CaBeSi2As4 (I-4)

CaBeSi2As4 was modelled from MgBeSi2As4 (I-4) by replacing Mg by Ca.

Method
We optimised the atoms and lattice with plane-wave r2SCAN in our DFT code, keeping the symmetry. We then ran the hybrid HSE06 (our DFT code) on the result. For comparison we relaxed it with PBEsol (our DFT code) and the machine-learned potential PET-MAD-S 1.6.

Computing times, on virtual CPUs of a shared AMD EPYC server
Method | k-points | One run
r2SCAN (our DFT code) | 6×6×6 | 56 s on 1 CPU
PBEsol (our DFT code) | 6×6×6 | 31 s on 1 CPU
r2SCAN+rVV10 (our DFT code) | 6×6×6 | 37 s on 1 CPU
TASK (VASP) | 6×6×6 | not given
B1WC (VASP) | 4×4×4 | not given
HSE06 (our DFT code) | 4×4×4 | 61 s on 2 CPUs
PET-MAD-S 1.6 | n/a | under 1 s on 1 CPU
One run is the wall time to compute the 8-atom cell from scratch, at fixed geometry with those k-points, plus any analysis of its bands, orbitals and charges, which differs between methods.

Structure
The crystal is tetragonal (I-4). Its primitive cell in POSCAR format:
CaBeSi2As4
1.0
-2.9328 2.9328 5.3187
2.9328 -2.9328 5.3187
2.9328 2.9328 -5.3187
Be Ca Si As
1 1 2 4
Direct
0.25 0.75 0.5
0 0 0
0.5 0.5 0
0.75 0.25 0.5
0.1422 0.5803 0.0027
0.4197 0.4224 0.5619
0.5776 0.1396 0.9973
0.8604 0.8578 0.4381

Ca has 4 As at 2.77 Å; Be has 4 As at 2.38 Å; Si has 4 As at 2.35 to 2.40 Å.

Properties
Property | r2SCAN | HSE06 | PBEsol | PET-MAD-S 1.6
Band gap (eV) | 1.15 | 1.53 | 0.77 | n/a
Formation energy (eV/atom) | −0.293 | n/a | −0.182 | −0.291
Volume per atom (Å³) | 22.87 | n/a | 22.57 | 22.83
Bulk modulus (GPa) | n/a | n/a | 62 | 59
Harmonic-mean hole mass (m_e) | 0.87 | n/a | 0.79 | n/a
Shear modulus (GPa) | n/a | n/a | 8 | 14
Debye temperature from elasticity (K) | n/a | n/a | 175 | 231
Highest TO phonon at Γ (cm⁻¹) | n/a | n/a | 404 | 407

In r2SCAN the gap is direct; the valence edge is mainly As p.

Stability
At 0 K, PBEsol finds it unstable, with imaginary vibration at the zone centre (down to 48i cm⁻¹), though PBEsol in the program VASP finds no imaginary vibration at the zone centre.